Relaxed structures: GaAlPSb

A uniaxial stress strained GaAlPSb along [010]. Positive strain is tensile. Indices refer to the conventional cell of the ordered crystal (Pmm2). On the tetragonal axes of the simpler crystal in which Al and Ga aren't told apart, [010] is of the type <100>. The atoms and the rest of the lattice relaxed, so that the only stress is the imposed one.

GaAlPSb (Pmm2), relaxed in PBE+D3(BJ) (ABINIT):
{"group": "Pmm2", "cell": {"a": 4.092, "b": 4.092, "c": 5.802}, "sites": [["Al", "1d", 0.5, 0.5, 0.4712], ["Ga", "1a", 0, 0, 0.0267], ["P", "1c", 0.5, 0, 0.252], ["Sb", "1b", 0, 0.5, 0.7501]]}

GaAlPSb (Pmm2), relaxed in TPSS (VASP):
{"group": "Pmm2", "cell": {"a": 4.119, "b": 4.128, "c": 5.844}, "sites": [["Al", "1d", 0.5, 0.5, 0.5285], ["Ga", "1a", 0, 0, 0.9741], ["P", "1b", 0, 0.5, 0.7481], ["Sb", "1c", 0.5, 0, 0.2493]]}

GaAlPSb (Pmm2), -1.2% uniaxial strain along [010], relaxed in PBEsol (Quantum ESPRESSO):
{"group": "Pmm2", "cell": {"a": 4.044, "b": 4.091, "c": 5.833}, "sites": [["Al", "1d", 0.5, 0.5, 0.5275], ["Ga", "1a", 0, 0, 0.9728], ["P", "1b", 0, 0.5, 0.7502], ["Sb", "1c", 0.5, 0, 0.2495]]}

GaAlPSb (Pmm2), -1.2% uniaxial strain along [010], relaxed in PBE+D3(BJ) (ABINIT):
{"group": "Pmm2", "cell": {"a": 4.043, "b": 4.092, "c": 5.835}, "sites": [["Al", "1d", 0.5, 0.5, 0.5278], ["Ga", "1a", 0, 0, 0.9724], ["P", "1b", 0, 0.5, 0.7491], ["Sb", "1c", 0.5, 0, 0.2507]]}

GaAlPSb (Pmm2), -1.2% uniaxial strain along [010], relaxed in TPSS (VASP):
{"group": "Pmm2", "cell": {"a": 4.07, "b": 4.129, "c": 5.876}, "sites": [["Al", "1d", 0.5, 0.5, 0.5275], ["Ga", "1a", 0, 0, 0.9732], ["P", "1b", 0, 0.5, 0.7491], ["Sb", "1c", 0.5, 0, 0.2501]]}

GaAlPSb (Pmm2), -2.4% uniaxial strain along [010], relaxed in PBEsol (Quantum ESPRESSO):
{"group": "Pmm2", "cell": {"a": 3.995, "b": 4.093, "c": 5.865}, "sites": [["Al", "1d", 0.5, 0.5, 0.5265], ["Ga", "1a", 0, 0, 0.9719], ["P", "1b", 0, 0.5, 0.7512], ["Sb", "1c", 0.5, 0, 0.2504]]}

GaAlPSb (Pmm2), -2.4% uniaxial strain along [010], relaxed in PBE+D3(BJ) (ABINIT):
{"group": "Pmm2", "cell": {"a": 3.994, "b": 4.093, "c": 5.867}, "sites": [["Al", "1d", 0.5, 0.5, 0.5267], ["Ga", "1a", 0, 0, 0.9715], ["P", "1b", 0, 0.5, 0.7501], ["Sb", "1c", 0.5, 0, 0.2516]]}

GaAlPSb (Pmm2), -2.4% uniaxial strain along [010], relaxed in TPSS (VASP):
{"group": "Pmm2", "cell": {"a": 4.02, "b": 4.13, "c": 5.908}, "sites": [["Al", "1d", 0.5, 0.5, 0.5266], ["Ga", "1a", 0, 0, 0.9723], ["P", "1b", 0, 0.5, 0.7501], ["Sb", "1c", 0.5, 0, 0.251]]}

GaAlPSb (Pmm2), -3.6% uniaxial strain along [010], relaxed in PBEsol (Quantum ESPRESSO):
{"group": "Pmm2", "cell": {"a": 3.946, "b": 4.096, "c": 5.896}, "sites": [["Al", "1d", 0.5, 0.5, 0.5254], ["Ga", "1a", 0, 0, 0.9708], ["P", "1b", 0, 0.5, 0.7524], ["Sb", "1c", 0.5, 0, 0.2514]]}

GaAlPSb (Pmm2), -3.6% uniaxial strain along [010], relaxed in PBE+D3(BJ) (ABINIT):
{"group": "Pmm2", "cell": {"a": 3.945, "b": 4.095, "c": 5.899}, "sites": [["Al", "1d", 0.5, 0.5, 0.5257], ["Ga", "1a", 0, 0, 0.9705], ["P", "1b", 0, 0.5, 0.7513], ["Sb", "1c", 0.5, 0, 0.2525]]}

GaAlPSb (Pmm2), -3.6% uniaxial strain along [010], relaxed in TPSS (VASP):
{"group": "Pmm2", "cell": {"a": 3.971, "b": 4.131, "c": 5.938}, "sites": [["Al", "1d", 0.5, 0.5, 0.5256], ["Ga", "1a", 0, 0, 0.9714], ["P", "1b", 0, 0.5, 0.7511], ["Sb", "1c", 0.5, 0, 0.2519]]}

GaAlPSb (Pmm2), -3.6% uniaxial strain along [010], other dimensions held, relaxed in PBEsol (Quantum ESPRESSO):
{"group": "Pmm2", "cell": {"a": 3.946, "b": 4.09, "c": 5.801}, "sites": [["Al", "1d", 0.5, 0.5, 0.5259], ["Ga", "1a", 0, 0, 0.9703], ["P", "1b", 0, 0.5, 0.7523], ["Sb", "1c", 0.5, 0, 0.2515]]}

GaAlPSb (Pmm2), -3.6% uniaxial strain along [010], other dimensions held, relaxed in PBE+D3(BJ) (ABINIT):
{"group": "Pmm2", "cell": {"a": 3.945, "b": 4.092, "c": 5.801}, "sites": [["Al", "1d", 0.5, 0.5, 0.5261], ["Ga", "1a", 0, 0, 0.9699], ["P", "1b", 0, 0.5, 0.7513], ["Sb", "1c", 0.5, 0, 0.2527]]}

GaAlPSb (Pmm2), -3.6% uniaxial strain along [010], other dimensions held, relaxed in TPSS (VASP):
{"group": "Pmm2", "cell": {"a": 3.971, "b": 4.128, "c": 5.844}, "sites": [["Al", "1d", 0.5, 0.5, 0.526], ["Ga", "1a", 0, 0, 0.9709], ["P", "1b", 0, 0.5, 0.7511], ["Sb", "1c", 0.5, 0, 0.252]]}
